Relaxed structures: Ti2VSi2Ge

In Ti2VSi2Ge, a fraction x of the Ti atoms was replaced by Hf. Every composition used one cell of 12 atoms with 4 of these sites, and the atoms and the lattice relaxed.

Ti2VSi2Ge (Cmmm), relaxed in PBEsol (our DFT code):
{"group": "Cmmm", "cell": {"a": 3.527, "b": 4.27, "c": 11.183}, "sites": [["Ge", "2c", 0, 0.5, 0.5], ["Si", "4l", 0, 0.5, 0.1563], ["Ti", "4k", 0, 0, 0.3228], ["V", "2a", 0, 0, 0]]}

Ti2VSi2Ge (Cmmm), relaxed in TM (VASP):
{"group": "Cmmm", "cell": {"a": 3.545, "b": 4.254, "c": 11.222}, "sites": [["Ge", "2c", 0, 0.5, 0.5], ["Si", "4l", 0, 0.5, 0.1564], ["Ti", "4k", 0, 0, 0.323], ["V", "2a", 0, 0, 0]]}

Ti2VSi2Ge (Cmmm), relaxed in HSE06 (our DFT code):
{"group": "Cmmm", "cell": {"a": 3.524, "b": 4.358, "c": 11.137}, "sites": [["Ge", "2c", 0, 0.5, 0.5], ["Si", "4l", 0, 0.5, 0.1564], ["Ti", "4k", 0, 0, 0.3219], ["V", "2a", 0, 0, 0]]}

HfTi3V2Si4Ge2 (Pmm2), unstable to distortion according to a learned potential, relaxed in r2SCAN (our DFT code):
{"group": "Pmm2", "cell": {"a": 3.594, "b": 4.398, "c": 11.229}, "sites": [["Ge", "1a", 0, 0, 0.4956], ["Ge", "1d", 0.5, 0.5, 0.4923], ["Hf", "1b", 0, 0.5, 0.6771], ["Si", "1a", 0, 0, 0.1566], ["Si", "1a", 0, 0, 0.8479], ["Si", "1d", 0.5, 0.5, 0.1566], ["Si", "1d", 0.5, 0.5, 0.851], ["Ti", "1b", 0, 0.5, 0.3206], ["Ti", "1c", 0.5, 0, 0.3189], ["Ti", "1c", 0.5, 0, 0.678], ["V", "1b", 0, 0.5, 0.0015], ["V", "1c", 0.5, 0, 0.0041]]}

HfTi3V2Si4Ge2 (Pmm2), unstable to distortion according to a learned potential, relaxed in TM (VASP):
{"group": "Pmm2", "cell": {"a": 3.587, "b": 4.333, "c": 11.237}, "sites": [["Ge", "1a", 0, 0, 0.4942], ["Ge", "1d", 0.5, 0.5, 0.4923], ["Hf", "1b", 0, 0.5, 0.6767], ["Si", "1a", 0, 0, 0.1571], ["Si", "1a", 0, 0, 0.8483], ["Si", "1d", 0.5, 0.5, 0.1568], ["Si", "1d", 0.5, 0.5, 0.8507], ["Ti", "1b", 0, 0.5, 0.3215], ["Ti", "1c", 0.5, 0, 0.3194], ["Ti", "1c", 0.5, 0, 0.6768], ["V", "1b", 0, 0.5, 0.0012], ["V", "1c", 0.5, 0, 0.0049]]}

HfTiVSi2Ge (Pmmn), unstable to distortion according to a learned potential, relaxed in r2SCAN (our DFT code):
{"group": "Pmmn", "origin": 2, "cell": {"a": 3.651, "b": 4.475, "c": 11.222}, "sites": [["Ge", "2b", 0.25, 0.75, 0.4965], ["Hf", "2a", 0.25, 0.25, 0.3194], ["Si", "2b", 0.25, 0.75, 0.1522], ["Si", "2b", 0.25, 0.75, 0.8512], ["Ti", "2a", 0.25, 0.25, 0.6799], ["V", "2a", 0.25, 0.25, 0.0023]]}

HfTiVSi2Ge (Pmmn), unstable to distortion according to a learned potential, relaxed in TM (VASP):
{"group": "Pmmn", "origin": 2, "cell": {"a": 3.647, "b": 4.392, "c": 11.228}, "sites": [["Ge", "2b", 0.25, 0.75, 0.4986], ["Hf", "2a", 0.25, 0.25, 0.3196], ["Si", "2b", 0.25, 0.75, 0.1523], ["Si", "2b", 0.25, 0.75, 0.8512], ["Ti", "2a", 0.25, 0.25, 0.6792], ["V", "2a", 0.25, 0.25, 0.0013]]}

HfTiVSi2Ge (Pmmn), unstable to distortion according to a learned potential, relaxed in HSE06 (our DFT code):
{"group": "Pmmn", "origin": 2, "cell": {"a": 3.617, "b": 4.538, "c": 11.194}, "sites": [["Ge", "2b", 0.25, 0.75, 0.4956], ["Hf", "2a", 0.25, 0.25, 0.3196], ["Si", "2b", 0.25, 0.75, 0.1528], ["Si", "2b", 0.25, 0.75, 0.8517], ["Ti", "2a", 0.25, 0.25, 0.681], ["V", "2a", 0.25, 0.25, 0.001]]}

Hf3TiV2Si4Ge2 (Pmm2), unstable to distortion according to a learned potential, relaxed in r2SCAN (our DFT code):
{"group": "Pmm2", "cell": {"a": 3.708, "b": 4.562, "c": 11.176}, "sites": [["Ge", "1a", 0, 0, 0.4971], ["Ge", "1d", 0.5, 0.5, 0.4933], ["Hf", "1b", 0, 0.5, 0.6815], ["Hf", "1c", 0.5, 0, 0.3175], ["Hf", "1c", 0.5, 0, 0.6802], ["Si", "1a", 0, 0, 0.1486], ["Si", "1a", 0, 0, 0.8544], ["Si", "1d", 0.5, 0.5, 0.1523], ["Si", "1d", 0.5, 0.5, 0.8545], ["Ti", "1b", 0, 0.5, 0.3166], ["V", "1b", 0, 0.5, 0.0012], ["V", "1c", 0.5, 0, 0.003]]}

Hf2VSi2Ge (Cmmm), relaxed in PBEsol (our DFT code):
{"group": "Cmmm", "cell": {"a": 3.766, "b": 4.54, "c": 11.122}, "sites": [["Ge", "2c", 0, 0.5, 0.5], ["Hf", "4k", 0, 0, 0.3166], ["Si", "4l", 0, 0.5, 0.1442], ["V", "2a", 0, 0, 0]]}

Hf2VSi2Ge (Cmmm), relaxed in TM (VASP):
{"group": "Cmmm", "cell": {"a": 3.772, "b": 4.528, "c": 11.121}, "sites": [["Ge", "2c", 0, 0.5, 0.5], ["Hf", "4k", 0, 0, 0.3172], ["Si", "4l", 0, 0.5, 0.1453], ["V", "2a", 0, 0, 0]]}

Hf2VSi2Ge (Cmmm), relaxed in HSE06 (our DFT code):
{"group": "Cmmm", "cell": {"a": 3.731, "b": 4.717, "c": 11.126}, "sites": [["Ge", "2c", 0, 0.5, 0.5], ["Hf", "4k", 0, 0, 0.3166], ["Si", "4l", 0, 0.5, 0.1455], ["V", "2a", 0, 0, 0]]}
